Relaxed structures: PdSi

Films of PdSi with (001) faces were cut to different thicknesses. Each has the bulk's composition, and bare surfaces. The in-plane lattice was held at the bulk's, and all atoms relaxed.

The (001) surface of PdSi (Pnma), 6.2 Å film, relaxed in PBE (VASP):
8
Lattice="5.6158 0 0 0 3.4731 0 0 0 18.2755" pbc="T T F"
Si 4.545 2.605 6.645
Pd 2.887 0.868 7.338
Pd 0.014 0.868 7.952
Si 1.762 2.605 8.632
Si 3.854 0.868 9.644
Pd 5.601 2.605 10.324
Pd 2.729 2.605 10.937
Si 1.071 0.868 11.63

The (001) surface of PdSi (Pnma), 9.3 Å film, relaxed in PBE (VASP):
12
Lattice="5.6158 0 0 0 3.4731 0 0 0 21.3626" pbc="T T F"
Si 4.574 2.605 6.601
Pd 2.895 0.868 7.309
Pd 0.016 0.868 7.979
Si 1.775 2.605 8.615
Si 3.822 0.868 9.578
Pd 5.604 2.605 10.373
Pd 2.796 2.605 10.99
Si 1.014 0.868 11.785
Si 4.583 2.605 12.748
Pd 2.824 0.868 13.384
Pd 0.088 0.868 14.054
Si 1.766 2.605 14.761

The (001) surface of PdSi (Pnma), 12.3 Å film, relaxed in PBE (VASP):
16
Lattice="5.6158 0 0 0 3.4731 0 0 0 24.4498" pbc="T T F"
Si 4.553 2.605 6.637
Pd 2.882 0.868 7.315
Pd 0.012 0.868 7.971
Si 1.783 2.605 8.625
Si 3.822 0.868 9.596
Pd 5.604 2.605 10.338
Pd 2.787 2.605 11.031
Si 1.003 0.868 11.774
Si 4.613 2.605 12.676
Pd 2.829 0.868 13.419
Pd 0.012 0.868 14.112
Si 1.794 2.605 14.854
Si 3.833 0.868 15.825
Pd 5.604 2.605 16.478
Pd 2.734 2.605 17.135
Si 1.063 0.868 17.812

The (001) surface of PdSi (Pnma), 15.4 Å film, relaxed in PBE (VASP):
20
Lattice="5.6158 0 0 0 3.4731 0 0 0 27.537" pbc="T T F"
Si 4.573 2.605 6.606
Pd 2.893 0.868 7.304
Pd 0.016 0.868 7.974
Si 1.788 2.605 8.616
Si 3.818 0.868 9.58
Pd 5.607 2.605 10.344
Pd 2.788 2.605 11.018
Si 0.994 0.868 11.778
Si 4.613 2.605 12.679
Pd 2.828 0.868 13.395
Pd 0.02 0.868 14.142
Si 1.806 2.605 14.858
Si 3.802 0.868 15.759
Pd 5.596 2.605 16.519
Pd 2.799 2.605 17.193
Si 1.01 0.868 17.957
Si 4.596 2.605 18.921
Pd 2.824 0.868 19.563
Pd 0.085 0.868 20.233
Si 1.765 2.605 20.931
